Trigonal Ti2Mo2C3 from first principles

Ti2Mo2C3 was built from Zr2Mo2C3 (R-3m; itself made from Nb4C3 by substitution) by replacing Zr by Ti.

Method
We optimised the atoms and lattice with plane-wave r2SCAN in our DFT code, keeping the symmetry. We then ran the hybrid HSE06 (our DFT code) on the result. For comparison we relaxed it with PBEsol (our DFT code) and the machine-learned potential PET-OMat-S.

Computing times, on virtual CPUs of a shared Intel Xeon server
Method | k-points | One run
r2SCAN (our DFT code) | 13×13×13 | 2.2 min on 1 CPU
r2SCAN (VASP) | 13×13×13 | not given
PBEsol (our DFT code) | 13×13×13 | 85 s on 1 CPU
HSE06 (our DFT code) | 11×11×11 | 51 s on 12 CPUs
PET-OMat-S | n/a | under 1 s on 1 CPU
One run is the wall time to compute the 7-atom cell from scratch, at fixed geometry with those k-points, plus any analysis of its bands, orbitals and charges, which differs between methods.

The formation energy's elemental references include diamond-cubic C. HSE06 tends to make a metal's bands too wide and its moments too large, so a GGA is often nearer to measurement. The density of states is a broadened average over interpolated bands, and can be 20% or more from the value at the Fermi level itself.

Properties
Property | r2SCAN | HSE06 | PBEsol | PET-OMat-S
Formation energy (eV/atom) | −0.412 | n/a | −0.398 | −0.338
Volume per atom (Å³) | 11.47 | n/a | 11.21 | 11.50
Bulk modulus (GPa) | n/a | n/a | n/a | 193
Density of states at E_F (states/eV per atom) | 0.52 | 0.44 | 0.51 | n/a

It has no band gap in r2SCAN, and the states at the Fermi level are mainly Ti d and Mo d. It has none in HSE06 either.

Stability
At 0 K, PET-OMat-S finds it unstable, with imaginary vibration in a supercell of 28 atoms (down to 113i cm⁻¹).

Structure
The crystal is trigonal (R-3m). Its primitive cell in extended XYZ format, in Å:
7
Lattice="-3.068 0 0 1.534 -2.657 0 1.534 0.8857 9.8469" pbc="T T T"
C 0 0 7.268
C 0 0 0
C 0 -1.771 2.579
Ti 0 0 3.643
Ti 0 -1.771 6.204
Mo -1.534 -0.886 1.337
Mo 1.534 -0.886 8.51